Relaxed structures: La4SnPbGe4

In La4SnPbGe4, every Pb atom was replaced by Si, Ga or In. Each began in the structure of La4SnPbGe4, and the atoms and the lattice relaxed within its symmetry.

La4SnPbGe4 (P4/m), relaxed in optPBE-vdW (VASP):
{"group": "P4/m", "cell": {"a": 7.848, "c": 4.455}, "sites": [["Ge", "4k", 0.1175, 0.3858, 0.5], ["La", "4j", 0.1828, 0.6775, 0], ["Pb", "1b", 0, 0, 0.5], ["Sn", "1d", 0.5, 0.5, 0.5]]}

La4SnSiGe4 (P4/m), unstable to distortion according to a learned potential, relaxed in PBEsol (VASP):
{"group": "P4/m", "cell": {"a": 7.374, "c": 4.494}, "sites": [["Ge", "4k", 0.1143, 0.3706, 0.5], ["La", "4j", 0.1768, 0.6837, 0], ["Si", "1b", 0, 0, 0.5], ["Sn", "1d", 0.5, 0.5, 0.5]]}

La4SnSiGe4 (P4/m), unstable to distortion according to a learned potential, relaxed in optPBE-vdW (VASP):
{"group": "P4/m", "cell": {"a": 7.608, "c": 4.506}, "sites": [["Ge", "4k", 0.114, 0.3738, 0.5], ["La", "4j", 0.1763, 0.6853, 0], ["Si", "1b", 0, 0, 0.5], ["Sn", "1d", 0.5, 0.5, 0.5]]}

La4GaSnGe4 (P4/m), relaxed in PBEsol (VASP):
{"group": "P4/m", "cell": {"a": 7.506, "c": 4.423}, "sites": [["Ga", "1b", 0, 0, 0.5], ["Ge", "4k", 0.114, 0.3765, 0.5], ["La", "4j", 0.1794, 0.6817, 0], ["Sn", "1d", 0.5, 0.5, 0.5]]}

La4GaSnGe4 (P4/m), relaxed in optPBE-vdW (VASP):
{"group": "P4/m", "cell": {"a": 7.701, "c": 4.462}, "sites": [["Ga", "1b", 0, 0, 0.5], ["Ge", "4k", 0.1135, 0.378, 0.5], ["La", "4j", 0.1797, 0.6823, 0], ["Sn", "1d", 0.5, 0.5, 0.5]]}

La4InSnGe4 (P4/m), relaxed in r2SCAN (VASP):
{"group": "P4/m", "cell": {"a": 7.706, "c": 4.46}, "sites": [["Ge", "4k", 0.1141, 0.3823, 0.5], ["In", "1b", 0, 0, 0.5], ["La", "4j", 0.1833, 0.6789, 0], ["Sn", "1d", 0.5, 0.5, 0.5]]}

La4InSnGe4 (P4/m), relaxed in PBEsol (VASP):
{"group": "P4/m", "cell": {"a": 7.589, "c": 4.413}, "sites": [["Ge", "4k", 0.1157, 0.3803, 0.5], ["In", "1b", 0, 0, 0.5], ["La", "4j", 0.1825, 0.6778, 0], ["Sn", "1d", 0.5, 0.5, 0.5]]}

La4InSnGe4 (P4/m), relaxed in optPBE-vdW (VASP):
{"group": "P4/m", "cell": {"a": 7.785, "c": 4.456}, "sites": [["Ge", "4k", 0.1156, 0.3822, 0.5], ["In", "1b", 0, 0, 0.5], ["La", "4j", 0.1822, 0.6789, 0], ["Sn", "1d", 0.5, 0.5, 0.5]]}
